Relaxed structures: Ga2Al3Sb5

Films of Ga2Al3Sb5 with (11-20) faces were cut to different thicknesses. Each has the bulk's composition, and bare surfaces. Indices refer to the conventional cell of the ordered crystal (R3m). On the cubic axes of the simpler crystal in which Al and Ga aren't told apart, (11-20) is of the type {110}. The in-plane lattice was held at the bulk's, and all atoms relaxed.

Ga2Al3Sb5 (R3m), relaxed in PBE (VASP):
{"group": "R3m", "cell": {"a": 4.405, "c": 53.837}, "sites": [["Al", "3a", 0, 0, 0.2001], ["Al", "3a", 0, 0, 0.3998], ["Al", "3a", 0, 0, 0.8], ["Ga", "3a", 0, 0, 0.6001], ["Ga", "3a", 0, 0, 0.9998], ["Sb", "3a", 0, 0, 0.0499], ["Sb", "3a", 0, 0, 0.2502], ["Sb", "3a", 0, 0, 0.45], ["Sb", "3a", 0, 0, 0.65], ["Sb", "3a", 0, 0, 0.8501]]}

The (11-20) surface of Ga2Al3Sb5 (R3m), 4.4 Å film, relaxed in PBE (VASP):
20
Lattice="18.1251 0 0 -1.0706 7.5545 0 0 0 15.2026" pbc="T T F"
Sb 16.892 1.297 6.218
Sb 9.412 2.855 6.201
Sb 1.974 4.312 6.211
Sb 12.609 5.86 6.215
Sb 5.167 7.349 6.205
Ga 14.543 0.601 7.304
Al 7.106 2.078 7.329
Ga -0.364 3.587 7.304
Al 10.281 5.134 7.337
Al 2.854 6.589 7.333
Al 10.816 1.357 7.866
Al 3.39 2.811 7.87
Ga 14.008 4.378 7.899
Al 6.57 5.855 7.874
Ga -0.9 7.364 7.899
Sb 2.51 0.534 8.991
Sb 13.144 2.083 8.987
Sb 5.702 3.572 8.997
Sb 16.357 5.074 8.984
Sb 8.876 6.632 9.002

The (11-20) surface of Ga2Al3Sb5 (R3m), 6.6 Å film, relaxed in PBE (VASP):
30
Lattice="18.1251 0 0 -1.0706 7.5545 0 0 0 17.4052" pbc="T T F"
Sb 17.081 1.113 6.245
Sb 9.625 2.611 6.235
Sb 2.155 4.139 6.243
Sb 12.818 5.632 6.237
Sb 5.36 7.147 6.242
Ga 14.548 0.582 6.931
Ga -0.374 3.613 6.948
Al 7.114 2.073 6.984
Al 10.3 5.097 6.972
Al 2.846 6.617 6.994
Ga 17.893 0.225 8.703
Sb 2.487 0.576 8.703
Al 10.436 1.748 8.703
Sb 13.149 2.057 8.703
Al 2.981 3.271 8.703
Sb 5.695 3.585 8.703
Ga 13.621 4.749 8.703
Sb 16.336 5.09 8.703
Al 6.181 6.277 8.703
Sb 8.894 6.605 8.703
Al 7.114 2.073 10.421
Al 10.3 5.097 10.434
Al 2.846 6.617 10.411
Ga 14.548 0.582 10.474
Ga -0.374 3.613 10.458
Sb 17.081 1.113 11.16
Sb 9.625 2.611 11.17
Sb 2.155 4.139 11.162
Sb 12.818 5.632 11.169
Sb 5.36 7.147 11.163

The (11-20) surface of Ga2Al3Sb5 (R3m), 8.8 Å film, relaxed in PBE (VASP):
40
Lattice="18.1251 0 0 -1.0706 7.5545 0 0 0 19.6078" pbc="T T F"
Sb 17.086 1.109 6.215
Sb 9.619 2.622 6.19
Sb 2.154 4.138 6.2
Sb 12.819 5.637 6.207
Sb 5.358 7.152 6.2
Ga 14.6 0.531 7.034
Ga -0.322 3.553 7.047
Al 7.165 2.02 7.084
Al 10.351 5.045 7.077
Al 2.9 6.555 7.091
Ga 17.993 0.124 8.574
Al 10.523 1.659 8.555
Al 3.059 3.17 8.562
Ga 13.727 4.656 8.569
Al 6.26 6.187 8.562
Sb 2.55 0.508 8.779
Sb 13.208 2.001 8.775
Sb 5.746 3.525 8.777
Sb 16.403 5.026 8.778
Sb 8.944 6.55 8.78
Sb 16.939 1.248 10.83
Sb 9.48 2.772 10.827
Sb 2.015 4.286 10.829
Sb 12.673 5.778 10.833
Sb 5.211 7.302 10.831
Ga 14.262 0.878 11.039
Al 6.795 2.41 11.045
Ga 17.458 3.901 11.033
Al 2.524 6.948 11.046
Al 9.988 5.436 11.053
Al 10.886 1.268 12.531
Al 3.435 2.778 12.516
Al 6.63 5.797 12.524
Ga 14.065 4.308 12.574
Ga -0.858 7.33 12.56
Sb 2.689 0.361 13.408
Sb 13.354 1.859 13.401
Sb 5.893 3.375 13.408
Sb 16.55 4.886 13.393
Sb 9.083 6.399 13.417
